Relaxed structures: ZrGe2N4

In ZrGe2N4, every Ge atom was replaced by Si or Sn. Each began in the structure of ZrGe2N4, and the atoms and the lattice relaxed within its symmetry.

ZrGe2N4 (R3m), relaxed in r2SCAN (our DFT code):
{"group": "R3m", "cell": {"a": 6.028, "c": 15.184}, "sites": [["Ge", "3a", 0, 0, 0.4911], ["Ge", "9b", 0.17, 0.3401, 0.7071], ["N", "3a", 0, 0, 0.1082], ["N", "3a", 0, 0, 0.6402], ["N", "9b", 0.023, 0.5115, 0.6352], ["N", "9b", 0.1699, 0.3398, 0.4537], ["Zr", "3a", 0, 0, 0.2494], ["Zr", "3a", 0, 0, 0.8731]]}

ZrGe2N4 (R3m), relaxed in LDA (CP2K):
{"group": "R3m", "cell": {"a": 5.972, "c": 15.032}, "sites": [["Ge", "3a", 0, 0, 0.4913], ["Ge", "9b", 0.1701, 0.3401, 0.7069], ["N", "3a", 0, 0, 0.1078], ["N", "3a", 0, 0, 0.6407], ["N", "9b", 0.0229, 0.5115, 0.6351], ["N", "9b", 0.1694, 0.3389, 0.4543], ["Zr", "3a", 0, 0, 0.2489], ["Zr", "3a", 0, 0, 0.8723]]}

ZrSi2N4 (R3m), relaxed in r2SCAN (our DFT code):
{"group": "R3m", "cell": {"a": 5.726, "c": 15.485}, "sites": [["N", "3a", 0, 0, 0.1027], ["N", "3a", 0, 0, 0.6566], ["N", "9b", 0.0215, 0.5107, 0.641], ["N", "9b", 0.1682, 0.3364, 0.4524], ["Si", "3a", 0, 0, 0.4672], ["Si", "9b", 0.1689, 0.3378, 0.7076], ["Zr", "3a", 0, 0, 0.2436], ["Zr", "3a", 0, 0, 0.877]]}

ZrSn2N4 (R3m), relaxed in r2SCAN (our DFT code):
{"group": "R3m", "cell": {"a": 6.427, "c": 15.727}, "sites": [["N", "3a", 0, 0, 0.3655], ["N", "3a", 0, 0, 0.8857], ["N", "9b", 0.0218, 0.5109, 0.8775], ["N", "9b", 0.1755, 0.3509, 0.7056], ["Sn", "3a", 0, 0, 0.502], ["Sn", "9b", 0.0011, 0.5005, 0.625], ["Zr", "3a", 0, 0, 0.1229], ["Zr", "3a", 0, 0, 0.7496]]}

ZrSn2N4 (R3m), relaxed in LDA (CP2K):
{"group": "R3m", "cell": {"a": 6.369, "c": 15.523}, "sites": [["N", "3a", 0, 0, 0.3652], ["N", "3a", 0, 0, 0.8864], ["N", "9b", 0.0213, 0.5107, 0.8771], ["N", "9b", 0.1753, 0.3506, 0.706], ["Sn", "3a", 0, 0, 0.5024], ["Sn", "9b", 0.0009, 0.5004, 0.6248], ["Zr", "3a", 0, 0, 0.1226], ["Zr", "3a", 0, 0, 0.7497]]}

ZrSi2N4 (R3m), held on the lattice of ZrGe2N4, relaxed in r2SCAN (our DFT code):
{"group": "R3m", "cell": {"a": 6.028, "c": 15.183}, "sites": [["N", "3a", 0, 0, 0.1038], ["N", "3a", 0, 0, 0.6611], ["N", "9b", 0.0107, 0.5054, 0.1235], ["N", "9b", 0.0291, 0.5146, 0.6386], ["Si", "3a", 0, 0, 0.476], ["Si", "9b", 0.1752, 0.3503, 0.7035], ["Zr", "3a", 0, 0, 0.2486], ["Zr", "3a", 0, 0, 0.8639]]}

ZrSi2N4 (R3m), held on the lattice of ZrGe2N4, relaxed in PBEsol (VASP):
{"group": "R3m", "cell": {"a": 6.028, "c": 15.136}, "sites": [["N", "3a", 0, 0, 0.3423], ["N", "3a", 0, 0, 0.8951], ["N", "9b", 0.1707, 0.3413, 0.2111], ["N", "9b", 0.1812, 0.3625, 0.6949], ["Si", "3a", 0, 0, 0.522], ["Si", "9b", 0.0154, 0.5077, 0.629], ["Zr", "3a", 0, 0, 0.135], ["Zr", "3a", 0, 0, 0.7505]]}
